Relaxed structures: ScInN2

The amount of Ti in strained ScInN2 was varied, by putting it in place of one In atom in cells of 52, 28 and 16 atoms. In each cell the atoms and the lattice normal to the strained plane relaxed.

ScInN2 (R-3m), under +1.6% of biaxial strain in the (0001) plane ({111} on the underlying cubic axes), relaxed in PBE (VASP):
{"group": "R-3m", "cell": {"a": 3.3, "c": 15.725}, "sites": [["In", "3a", 0, 0, 0], ["N", "6c", 0, 0, 0.2455], ["Sc", "3b", 0, 0, 0.5]]}

Ti substituting for In in ScInN2 (R-3m), under +1.6% of biaxial strain in the (0001) plane ({111} on the underlying cubic axes), 7.69% Ti, spin-polarized, relaxed in PBEsol (our DFT code):
{"group": "R-3", "cell": {"a": 11.9, "c": 15.345}, "sites": [["In", "18f", 0.0267, 0.5895, 0.6663], ["In", "18f", 0.0517, 0.1796, 0.3331], ["N", "6c", 0, 0, 0.2468], ["N", "18f", 0.0253, 0.59, 0.9117], ["N", "18f", 0.0258, 0.5904, 0.4207], ["N", "18f", 0.048, 0.1689, 0.0841], ["N", "18f", 0.0516, 0.1803, 0.5783], ["Sc", "3b", 0, 0, 0.5], ["Sc", "18f", 0.0261, 0.5909, 0.1665], ["Sc", "18f", 0.0506, 0.1776, 0.835], ["Ti", "3a", 0, 0, 0]]}

Ti substituting for In in ScInN2 (R-3m), under +1.6% of biaxial strain in the (0001) plane ({111} on the underlying cubic axes), 7.69% Ti, spin-polarized, relaxed in r2SCAN (our DFT code):
{"group": "R-3", "cell": {"a": 11.9, "c": 15.491}, "sites": [["In", "18f", 0.0269, 0.5896, 0.6663], ["In", "18f", 0.0517, 0.1796, 0.3331], ["N", "6c", 0, 0, 0.2472], ["N", "18f", 0.0252, 0.59, 0.9125], ["N", "18f", 0.0258, 0.5904, 0.4201], ["N", "18f", 0.0486, 0.1707, 0.0844], ["N", "18f", 0.0516, 0.1803, 0.5791], ["Sc", "3b", 0, 0, 0.5], ["Sc", "18f", 0.0261, 0.5908, 0.1665], ["Sc", "18f", 0.0507, 0.1779, 0.835], ["Ti", "3a", 0, 0, 0]]}

Ti substituting for In in ScInN2 (R-3m), under +1.6% of biaxial strain in the (0001) plane ({111} on the underlying cubic axes), 14.3% Ti, spin-polarized, relaxed in PBEsol (our DFT code):
{"group": "R-3", "cell": {"a": 8.732, "c": 15.278}, "sites": [["In", "18f", 0.0483, 0.2397, 0.6663], ["N", "6c", 0, 0, 0.2469], ["N", "18f", 0.0446, 0.2232, 0.9157], ["N", "18f", 0.0472, 0.2387, 0.4209], ["Sc", "3b", 0, 0, 0.5], ["Sc", "18f", 0.0467, 0.2349, 0.165], ["Ti", "3a", 0, 0, 0]]}

Ti substituting for In in ScInN2 (R-3m), under +1.6% of biaxial strain in the (0001) plane ({111} on the underlying cubic axes), 14.3% Ti, spin-polarized, relaxed in r2SCAN (our DFT code) (doubtful):
{"group": "R-3", "cell": {"a": 8.732, "c": 15.434}, "sites": [["In", "18f", 0.0485, 0.2397, 0.6664], ["N", "6c", 0, 0, 0.2472], ["N", "18f", 0.0451, 0.2257, 0.9154], ["N", "18f", 0.0477, 0.2387, 0.4203], ["Sc", "3b", 0, 0, 0.5], ["Sc", "18f", 0.0473, 0.2355, 0.1648], ["Ti", "3a", 0, 0, 0]]}

Ti substituting for In in ScInN2 (R-3m), under +1.6% of biaxial strain in the (0001) plane ({111} on the underlying cubic axes), 25% Ti, spin-polarized, relaxed in PBEsol (our DFT code):
{"group": "R-3m", "cell": {"a": 6.601, "c": 15.15}, "sites": [["In", "9e", 0, 0.5, 0], ["N", "6c", 0, 0, 0.2486], ["N", "18h", 0.0163, 0.5081, 0.7516], ["Sc", "3b", 0, 0, 0.5], ["Sc", "9d", 0, 0.5, 0.5], ["Ti", "3a", 0, 0, 0]]}

Ti substituting for In in ScInN2 (R-3m), under +1.6% of biaxial strain in the (0001) plane ({111} on the underlying cubic axes), 25% Ti, spin-polarized, relaxed in PBE (VASP):
{"group": "R-3m", "cell": {"a": 6.601, "c": 15.458}, "sites": [["In", "9e", 0, 0.5, 0], ["N", "6c", 0, 0, 0.2481], ["N", "18h", 0.0156, 0.5078, 0.7515], ["Sc", "3b", 0, 0, 0.5], ["Sc", "9d", 0, 0.5, 0.5], ["Ti", "3a", 0, 0, 0]]}

Ti substituting for In in ScInN2 (R-3m), under +1.6% of biaxial strain in the (0001) plane ({111} on the underlying cubic axes), 25% Ti, spin-polarized, relaxed in r2SCAN (our DFT code) (doubtful):
{"group": "R-3m", "cell": {"a": 6.601, "c": 15.323}, "sites": [["In", "9e", 0, 0.5, 0], ["N", "6c", 0, 0, 0.2486], ["N", "18h", 0.0134, 0.5067, 0.7515], ["Sc", "3b", 0, 0, 0.5], ["Sc", "9d", 0, 0.5, 0.5], ["Ti", "3a", 0, 0, 0]]}
